Relaxed structures: ThNI

In ThNI, every Th atom was replaced by Zr, Ce or Hf. Each began in the structure of ThNI, and the atoms and the lattice relaxed within its symmetry.

ThNI (P4/nmm), relaxed in LDA+SOC (VASP):
{"group": "P4/nmm", "origin": 2, "cell": {"a": 4.054, "c": 8.973}, "sites": [["I", "2c", 0.25, 0.25, 0.3396], ["N", "2a", 0.25, 0.75, 0], ["Th", "2c", 0.25, 0.25, 0.8733]]}

ThNI (P4/nmm), relaxed in r2SCAN+rVV10 (our DFT code):
{"group": "P4/nmm", "origin": 2, "cell": {"a": 4.108, "c": 9.266}, "sites": [["I", "2c", 0.25, 0.25, 0.3357], ["N", "2a", 0.25, 0.75, 0], ["Th", "2c", 0.25, 0.25, 0.8773]]}

ThNI (P4/nmm), relaxed in HSE06+D3(BJ) (our DFT code):
{"group": "P4/nmm", "origin": 2, "cell": {"a": 4.068, "c": 8.86}, "sites": [["I", "2c", 0.25, 0.25, 0.3447], ["N", "2a", 0.25, 0.75, 0], ["Th", "2c", 0.25, 0.25, 0.8725]]}

ZrNI (P4/nmm), unstable to distortion according to a learned potential, relaxed in r2SCAN+D3(BJ) (our DFT code):
{"group": "P4/nmm", "origin": 2, "cell": {"a": 3.788, "c": 9.212}, "sites": [["I", "2c", 0.25, 0.25, 0.3211], ["N", "2a", 0.25, 0.75, 0], ["Zr", "2c", 0.25, 0.25, 0.8947]]}

ZrNI (P4/nmm), unstable to distortion according to a learned potential, relaxed in rVV10 (our DFT code):
{"group": "P4/nmm", "origin": 2, "cell": {"a": 3.832, "c": 9.233}, "sites": [["I", "2c", 0.25, 0.25, 0.3255], ["N", "2a", 0.25, 0.75, 0], ["Zr", "2c", 0.25, 0.25, 0.8939]]}

ZrNI (P4/nmm), unstable to distortion according to a learned potential, relaxed in LDA+SOC (VASP):
{"group": "P4/nmm", "origin": 2, "cell": {"a": 3.745, "c": 8.969}, "sites": [["I", "2c", 0.25, 0.25, 0.3244], ["N", "2a", 0.25, 0.75, 0], ["Zr", "2c", 0.25, 0.25, 0.8919]]}

ZrNI (P4/nmm), unstable to distortion according to a learned potential, relaxed in r2SCAN+rVV10 (our DFT code):
{"group": "P4/nmm", "origin": 2, "cell": {"a": 3.791, "c": 9.2}, "sites": [["I", "2c", 0.25, 0.25, 0.3215], ["N", "2a", 0.25, 0.75, 0], ["Zr", "2c", 0.25, 0.25, 0.8946]]}

ZrNI (P4/nmm), unstable to distortion according to a learned potential, relaxed in HSE06+D3(BJ) (our DFT code):
{"group": "P4/nmm", "origin": 2, "cell": {"a": 3.745, "c": 8.87}, "sites": [["I", "2c", 0.25, 0.25, 0.3288], ["N", "2a", 0.25, 0.75, 0], ["Zr", "2c", 0.25, 0.25, 0.8908]]}

CeNI (P4/nmm), relaxed in LDA+SOC (VASP):
{"group": "P4/nmm", "origin": 2, "cell": {"a": 3.941, "c": 8.865}, "sites": [["Ce", "2c", 0.25, 0.25, 0.8749], ["I", "2c", 0.25, 0.25, 0.3354], ["N", "2a", 0.25, 0.75, 0]]}

CeNI (P4/nmm), relaxed in r2SCAN+rVV10 (our DFT code):
{"group": "P4/nmm", "origin": 2, "cell": {"a": 3.997, "c": 9.188}, "sites": [["Ce", "2c", 0.25, 0.25, 0.8795], ["I", "2c", 0.25, 0.25, 0.3306], ["N", "2a", 0.25, 0.75, 0]]}

CeNI (P4/nmm), relaxed in HSE06+D3(BJ) (our DFT code):
{"group": "P4/nmm", "origin": 2, "cell": {"a": 3.936, "c": 8.817}, "sites": [["Ce", "2c", 0.25, 0.25, 0.8764], ["I", "2c", 0.25, 0.25, 0.3385], ["N", "2a", 0.25, 0.75, 0]]}

HfNI (P4/nmm), unstable to distortion according to a learned potential, relaxed in r2SCAN+D3(BJ) (our DFT code):
{"group": "P4/nmm", "origin": 2, "cell": {"a": 3.762, "c": 9.224}, "sites": [["Hf", "2c", 0.25, 0.25, 0.8961], ["I", "2c", 0.25, 0.25, 0.3203], ["N", "2a", 0.25, 0.75, 0]]}

HfNI (P4/nmm), unstable to distortion according to a learned potential, relaxed in rVV10 (our DFT code):
{"group": "P4/nmm", "origin": 2, "cell": {"a": 3.809, "c": 9.242}, "sites": [["Hf", "2c", 0.25, 0.25, 0.8948], ["I", "2c", 0.25, 0.25, 0.3252], ["N", "2a", 0.25, 0.75, 0]]}

HfNI (P4/nmm), unstable to distortion according to a learned potential, relaxed in LDA+SOC (VASP):
{"group": "P4/nmm", "origin": 2, "cell": {"a": 3.712, "c": 8.969}, "sites": [["Hf", "2c", 0.25, 0.25, 0.8935], ["I", "2c", 0.25, 0.25, 0.3234], ["N", "2a", 0.25, 0.75, 0]]}

HfNI (P4/nmm), unstable to distortion according to a learned potential, relaxed in r2SCAN+rVV10 (our DFT code):
{"group": "P4/nmm", "origin": 2, "cell": {"a": 3.762, "c": 9.197}, "sites": [["Hf", "2c", 0.25, 0.25, 0.8958], ["I", "2c", 0.25, 0.25, 0.321], ["N", "2a", 0.25, 0.75, 0]]}

HfNI (P4/nmm), unstable to distortion according to a learned potential, relaxed in HSE06+D3(BJ) (our DFT code):
{"group": "P4/nmm", "origin": 2, "cell": {"a": 3.733, "c": 8.891}, "sites": [["Hf", "2c", 0.25, 0.25, 0.8919], ["I", "2c", 0.25, 0.25, 0.3284], ["N", "2a", 0.25, 0.75, 0]]}

HfNI (P4/nmm), held on the lattice of ThNI, relaxed in r2SCAN+D3(BJ) (our DFT code):
{"group": "P4/nmm", "origin": 2, "cell": {"a": 4.108, "c": 9.315}, "sites": [["Hf", "2c", 0.25, 0.25, 0.9186], ["I", "2c", 0.25, 0.25, 0.3044], ["N", "2a", 0.25, 0.75, 0]]}

HfNI (P4/nmm), held on the lattice of ThNI, relaxed in rVV10 (our DFT code):
{"group": "P4/nmm", "origin": 2, "cell": {"a": 4.15, "c": 9.269}, "sites": [["Hf", "2c", 0.25, 0.25, 0.9164], ["I", "2c", 0.25, 0.25, 0.3124], ["N", "2a", 0.25, 0.75, 0]]}

HfNI (P4/nmm), held on the lattice of ThNI, relaxed in LDA+SOC (VASP):
{"group": "P4/nmm", "origin": 2, "cell": {"a": 4.054, "c": 8.974}, "sites": [["Hf", "2c", 0.25, 0.25, 0.9169], ["I", "2c", 0.25, 0.25, 0.3086], ["N", "2a", 0.25, 0.75, 0]]}

HfNI (P4/nmm), held on the lattice of ThNI, relaxed in r2SCAN+rVV10 (our DFT code):
{"group": "P4/nmm", "origin": 2, "cell": {"a": 4.108, "c": 9.266}, "sites": [["Hf", "2c", 0.25, 0.25, 0.9182], ["I", "2c", 0.25, 0.25, 0.3057], ["N", "2a", 0.25, 0.75, 0]]}

HfNI (P4/nmm), held on the lattice of ThNI, relaxed in HSE06+D3(BJ) (our DFT code):
{"group": "P4/nmm", "origin": 2, "cell": {"a": 4.068, "c": 8.863}, "sites": [["Hf", "2c", 0.25, 0.25, 0.912], ["I", "2c", 0.25, 0.25, 0.3177], ["N", "2a", 0.25, 0.75, 0]]}
